Trigonal NiCu2Al from first principles

This crystal was modelled from CoCu2Al (R3m; itself made from Al by substitution) by replacing Co by Ni.

How was it computed?
VASP relaxed the cell in PBEsol, with PBE PAW potentials (Al, Ni, Cu), a 500 eV cutoff, Gaussian smearing of 0.1 eV. A copy was also relaxed with the machine-learned potential MACE-MPA-0.

Computing times, on virtual CPUs of a shared server
Method | k-points | One run
PBEsol (VASP) | 16×16×16 | 32 s on 8 CPUs
MACE-MPA-0 | n/a | under 1 s on 1 CPU
One run is the wall time to compute the 4-atom cell from scratch, at fixed geometry with those k-points, plus any analysis of its bands, orbitals and charges, which differs between methods.

The properties listed below are for a state with no moment on Ni. The plasma energy is the unscreened one, from the bands' slopes on the Fermi surface, which was sampled on a fine grid of its own, and not on the k-mesh. It is not the plasmon's energy, which is shifted by transitions between bands. Among metals that have been measured, Drude fits to optical data mostly come within 10% of such values for simple and noble metals. They are up to about 40% lower for transition metals and their compounds, and lower still for strongly correlated ones. The mean over directions is a root mean square. The product ρλ of resistivity and mean free path follows from the Fermi surface alone, which was sampled on a fine grid of its own, and not on the k-mesh. It assumes one mean free path λ for all electrons, and gives neither ρ nor λ by itself. The smaller it is, the less resistivity a thin film's or wire's surfaces add. As a guide to real films it is rough: among metals that have been measured, fits to resistivity against thickness match it for some, and are larger for most, at times tenfold. The mean over directions is a harmonic one.

Where are the atoms?
The crystal is trigonal (R3m). Its primitive cell in POSCAR format:
NiCu2Al
1.0
1.3112 2.2711 0
-1.3112 2.2711 0
0 -1.5141 7.9857
Al Ni Cu
1 1 2
Direct
0.9971 0.9971 0.9914
0.251 0.251 0.753
0.5014 0.5014 0.5043
0.7504 0.7504 0.2513

What does the calculation predict?
Property | Method and value
Formation energy (eV/atom) | PBEsol gives −0.103, MACE-MPA-0 gives −0.105
Volume per atom (Å³) | PBEsol gives 11.89, MACE-MPA-0 gives 12.32
Drude plasma energy (mean over directions), in eV | PBEsol gives 5.74
Resistivity times mean free path, ρλ (mean over directions), in 10⁻¹⁶ Ω m² | PBEsol gives 9.54

It has no band gap in PBEsol.

What is known of its stability?
At 0 K, MACE-MPA-0 finds no imaginary vibration in a supercell of 64 atoms.